Relaxed structures: Mg2Mo3O8

In Mg2Mo3O8, one Mg atom in 4 (6-fold site) was replaced by Na, Ga or Bi. All runs used one cell of 26 atoms, in which the atoms and the lattice relaxed.

Na substituting for Mg (6-fold site) in Mg2Mo3O8 (P63mc), 1 in 4, relaxed in r2SCAN (doubtful: this method may have relaxed the cell to another structure than the given one):
{"group": "P3m1", "cell": {"a": 5.763, "c": 10.654}, "sites": [["Mg", "1b", "1/3", "2/3", 0.0178], ["Mg", "1c", "2/3", "1/3", 0.5125], ["Mg", "1c", "2/3", "1/3", 0.9129], ["Mo", "3d", 0.1823, 0.3646, 0.7074], ["Mo", "3d", 0.3618, 0.1809, 0.1911], ["Na", "1b", "1/3", "2/3", 0.4203], ["O", "1a", 0, 0, 0.0942], ["O", "1a", 0, 0, 0.6135], ["O", "1b", "1/3", "2/3", 0.84], ["O", "1c", "2/3", "1/3", 0.3288], ["O", "3d", 0.0179, 0.509, 0.588], ["O", "3d", 0.1648, 0.3297, 0.274], ["O", "3d", 0.3306, 0.1653, 0.7998], ["O", "3d", 0.517, 0.0339, 0.0648]]}

Na substituting for Mg (6-fold site) in Mg2Mo3O8 (P63mc), 1 in 4, relaxed in PBEsol (doubtful: this method may have relaxed the cell to another structure than the given one):
{"group": "P3m1", "cell": {"a": 5.75, "c": 10.67}, "sites": [["Mg", "1b", "1/3", "2/3", 0.0173], ["Mg", "1c", "2/3", "1/3", 0.5118], ["Mg", "1c", "2/3", "1/3", 0.9134], ["Mo", "3d", 0.1821, 0.3641, 0.7075], ["Mo", "3d", 0.3616, 0.1808, 0.191], ["Na", "1b", "1/3", "2/3", 0.4205], ["O", "1a", 0, 0, 0.0947], ["O", "1a", 0, 0, 0.6142], ["O", "1b", "1/3", "2/3", 0.8389], ["O", "1c", "2/3", "1/3", 0.3273], ["O", "3d", 0.018, 0.509, 0.5887], ["O", "3d", 0.1649, 0.3298, 0.2738], ["O", "3d", 0.33, 0.165, 0.7998], ["O", "3d", 0.5172, 0.0344, 0.065]]}

Na substituting for Mg (6-fold site) in Mg2Mo3O8 (P63mc), 1 in 4, relaxed in r2SCAN+D3(BJ) (doubtful: this method may have relaxed the cell to another structure than the given one):
{"group": "P3m1", "cell": {"a": 5.751, "c": 10.587}, "sites": [["Mg", "1b", "1/3", "2/3", 0.0187], ["Mg", "1c", "2/3", "1/3", 0.5127], ["Mg", "1c", "2/3", "1/3", 0.9131], ["Mo", "3d", 0.1823, 0.3646, 0.7074], ["Mo", "3d", 0.3618, 0.1809, 0.1913], ["Na", "1b", "1/3", "2/3", 0.4207], ["O", "1a", 0, 0, 0.0936], ["O", "1a", 0, 0, 0.6125], ["O", "1b", "1/3", "2/3", 0.8406], ["O", "1c", "2/3", "1/3", 0.3292], ["O", "3d", 0.018, 0.509, 0.5872], ["O", "3d", 0.1653, 0.3306, 0.2744], ["O", "3d", 0.3306, 0.1653, 0.8004], ["O", "3d", 0.5171, 0.0342, 0.0642]]}

Ga substituting for Mg (6-fold site) in Mg2Mo3O8 (P63mc), 1 in 4, relaxed in r2SCAN (doubtful: this method may have relaxed the cell to another structure than the given one):
{"group": "P3m1", "cell": {"a": 5.734, "c": 10.115}, "sites": [["Ga", "1b", "1/3", "2/3", 0.4262], ["Mg", "1b", "1/3", "2/3", 0.0231], ["Mg", "1c", "2/3", "1/3", 0.4941], ["Mg", "1c", "2/3", "1/3", 0.9192], ["Mo", "3d", 0.1823, 0.3646, 0.6993], ["Mo", "3d", 0.2939, 0.1469, 0.1978], ["O", "1a", 0, 0, 0.0586], ["O", "1a", 0, 0, 0.601], ["O", "1b", "1/3", "2/3", 0.8389], ["O", "1c", "2/3", "1/3", 0.3006], ["O", "3d", 0.0318, 0.5159, 0.5573], ["O", "3d", 0.1706, 0.3413, 0.3155], ["O", "3d", 0.3372, 0.1686, 0.7962], ["O", "3d", 0.515, 0.03, 0.085]]}

Ga substituting for Mg (6-fold site) in Mg2Mo3O8 (P63mc), 1 in 4, relaxed in PBEsol (doubtful: this method may have relaxed the cell to another structure than the given one):
{"group": "P3m1", "cell": {"a": 5.722, "c": 10.123}, "sites": [["Ga", "1b", "1/3", "2/3", 0.4265], ["Mg", "1b", "1/3", "2/3", 0.0226], ["Mg", "1c", "2/3", "1/3", 0.4937], ["Mg", "1c", "2/3", "1/3", 0.919], ["Mo", "3d", 0.182, 0.3641, 0.6993], ["Mo", "3d", 0.2948, 0.1474, 0.1975], ["O", "1a", 0, 0, 0.0595], ["O", "1a", 0, 0, 0.6014], ["O", "1b", "1/3", "2/3", 0.8375], ["O", "1c", "2/3", "1/3", 0.2997], ["O", "3d", 0.0318, 0.5159, 0.5586], ["O", "3d", 0.17, 0.34, 0.315], ["O", "3d", 0.3362, 0.1681, 0.7962], ["O", "3d", 0.5155, 0.031, 0.0851]]}

Ga substituting for Mg (6-fold site) in Mg2Mo3O8 (P63mc), 1 in 4, relaxed in r2SCAN+D3(BJ) (doubtful: this method may have relaxed the cell to another structure than the given one):
{"group": "P3m1", "cell": {"a": 5.721, "c": 10.066}, "sites": [["Ga", "1b", "1/3", "2/3", 0.4263], ["Mg", "1b", "1/3", "2/3", 0.0236], ["Mg", "1c", "2/3", "1/3", 0.4943], ["Mg", "1c", "2/3", "1/3", 0.9196], ["Mo", "3d", 0.1823, 0.3645, 0.6996], ["Mo", "3d", 0.294, 0.147, 0.1975], ["O", "1a", 0, 0, 0.0575], ["O", "1a", 0, 0, 0.6004], ["O", "1b", "1/3", "2/3", 0.8395], ["O", "1c", "2/3", "1/3", 0.3006], ["O", "3d", 0.0315, 0.5158, 0.5572], ["O", "3d", 0.1707, 0.3415, 0.3155], ["O", "3d", 0.3372, 0.1686, 0.7971], ["O", "3d", 0.5152, 0.0303, 0.0843]]}

Bi substituting for Mg (6-fold site) in Mg2Mo3O8 (P63mc), 1 in 4, relaxed in r2SCAN (doubtful: this method may have relaxed the cell to another structure than the given one):
{"group": "P3m1", "cell": {"a": 5.764, "c": 10.869}, "sites": [["Bi", "1b", "1/3", "2/3", 0.4049], ["Mg", "1b", "1/3", "2/3", 0.0132], ["Mg", "1c", "2/3", "1/3", 0.5138], ["Mg", "1c", "2/3", "1/3", 0.9125], ["Mo", "3d", 0.1822, 0.3644, 0.7096], ["Mo", "3d", 0.3729, 0.1865, 0.1875], ["O", "1a", 0, 0, 0.0995], ["O", "1a", 0, 0, 0.6157], ["O", "1b", "1/3", "2/3", 0.8393], ["O", "1c", "2/3", "1/3", 0.3275], ["O", "3d", 0.016, 0.508, 0.5894], ["O", "3d", 0.1642, 0.3284, 0.281], ["O", "3d", 0.3311, 0.1655, 0.8006], ["O", "3d", 0.5167, 0.0335, 0.0615]]}

Bi substituting for Mg (6-fold site) in Mg2Mo3O8 (P63mc), 1 in 4, relaxed in PBEsol (doubtful: this method may have relaxed the cell to another structure than the given one):
{"group": "P3m1", "cell": {"a": 5.752, "c": 10.846}, "sites": [["Bi", "1b", "1/3", "2/3", 0.4068], ["Mg", "1b", "1/3", "2/3", 0.0132], ["Mg", "1c", "2/3", "1/3", 0.5123], ["Mg", "1c", "2/3", "1/3", 0.9133], ["Mo", "3d", 0.1819, 0.3638, 0.7092], ["Mo", "3d", 0.3719, 0.1859, 0.1883], ["O", "1a", 0, 0, 0.1002], ["O", "1a", 0, 0, 0.6156], ["O", "1b", "1/3", "2/3", 0.838], ["O", "1c", "2/3", "1/3", 0.326], ["O", "3d", 0.017, 0.5085, 0.5887], ["O", "3d", 0.1635, 0.3271, 0.2816], ["O", "3d", 0.3305, 0.1653, 0.8002], ["O", "3d", 0.5173, 0.0346, 0.0621]]}

Bi substituting for Mg (6-fold site) in Mg2Mo3O8 (P63mc), 1 in 4, relaxed in r2SCAN+D3(BJ) (doubtful: this method may have relaxed the cell to another structure than the given one):
{"group": "P3m1", "cell": {"a": 5.75, "c": 10.818}, "sites": [["Bi", "1b", "1/3", "2/3", 0.4057], ["Mg", "1b", "1/3", "2/3", 0.0135], ["Mg", "1c", "2/3", "1/3", 0.5134], ["Mg", "1c", "2/3", "1/3", 0.9129], ["Mo", "3d", 0.1821, 0.3643, 0.7098], ["Mo", "3d", 0.3727, 0.1863, 0.1874], ["O", "1a", 0, 0, 0.0985], ["O", "1a", 0, 0, 0.615], ["O", "1b", "1/3", "2/3", 0.8397], ["O", "1c", "2/3", "1/3", 0.3278], ["O", "3d", 0.0155, 0.5078, 0.589], ["O", "3d", 0.1641, 0.3282, 0.2814], ["O", "3d", 0.3311, 0.1655, 0.8013], ["O", "3d", 0.5168, 0.0337, 0.0608]]}
